TiMoAs (P-62m)

TiMoAs was derived from TiCrAs (P-62m) by replacing Cr by Mo.

r2SCAN: meta-GGA DFT (VASP), gave the structure
PBEsol: plane-wave DFT (VASP), relaxed for itself
MACE-MPA-0: machine-learned potential, relaxed for itself

Computing times, on virtual CPUs of a shared Intel Xeon server
Method | k-points | One run
r2SCAN (VASP) | 6×6×10 | not given
PBEsol (VASP) | 6×6×10 | not given
MS-B86bl (VASP) | 6×6×10 | not given
MACE-MPA-0 | n/a | under 1 s on 1 CPU
PBEsol+DMFT (w2dynamics) | 12×6×6 | 13 min on 8 CPUs
One run is the wall time to compute the 9-atom cell from scratch, at fixed geometry with those k-points, plus any analysis of its bands, orbitals and charges, which differs between methods. DMFT's k-points and times are for primitive cells, which can have fewer atoms, and one run covers its bands and all the iterations of its loop.

The density of states is a broadened average over interpolated bands, and can be 20% or more from the value at the Fermi level itself.

The crystal is hexagonal (P-62m). Its primitive cell in JSON:
{"lattice_angstrom": [[6.9274, 0.0, 0.0], [-3.4637, 5.9993, 0.0], [0.0, 0.0, 3.3637]], "species": ["Ti", "Ti", "Ti", "Mo", "Mo", "Mo", "As", "As", "As"], "fractional": [[0.4006, 0.0, 0.0], [0.5994, 0.5994, 0.0], [0.0, 0.4006, 0.0], [0.7383, 0.0, 0.5], [0.2617, 0.2617, 0.5], [0.0, 0.7383, 0.5], [0.0, 0.0, 0.0], [0.3333, 0.6667, 0.5], [0.6667, 0.3333, 0.5]]}

At 0 K, MACE-MPA-0 finds no imaginary vibration in a supercell of 18 atoms.

Property | r2SCAN | PBEsol | MACE-MPA-0
Formation energy (eV/atom) | −0.674 | −0.659 | −0.610
Volume per atom (Å³) | 15.53 | 15.21 | 15.44
Bulk modulus (GPa) | n/a | n/a | 198
Density of states at E_F (states/eV per atom) | 0.37 | 0.40 | n/a

It has no band gap in r2SCAN, and the states at the Fermi level are mainly Mo d and Ti d. Dynamical mean-field theory (PBEsol+DMFT in w2dynamics; U = 3.2 eV and J = 0.53 eV on Mo d; U = 3.7 eV and J = 0.57 eV on Ti d; a static U of 2 eV on As p) describes the paramagnet at 600 K. Such results depend on U and J, and some true Mott insulators stay metals. The paramagnet is a Fermi liquid. It has a mass enhancement of 1.1 and no large unscreened d moment.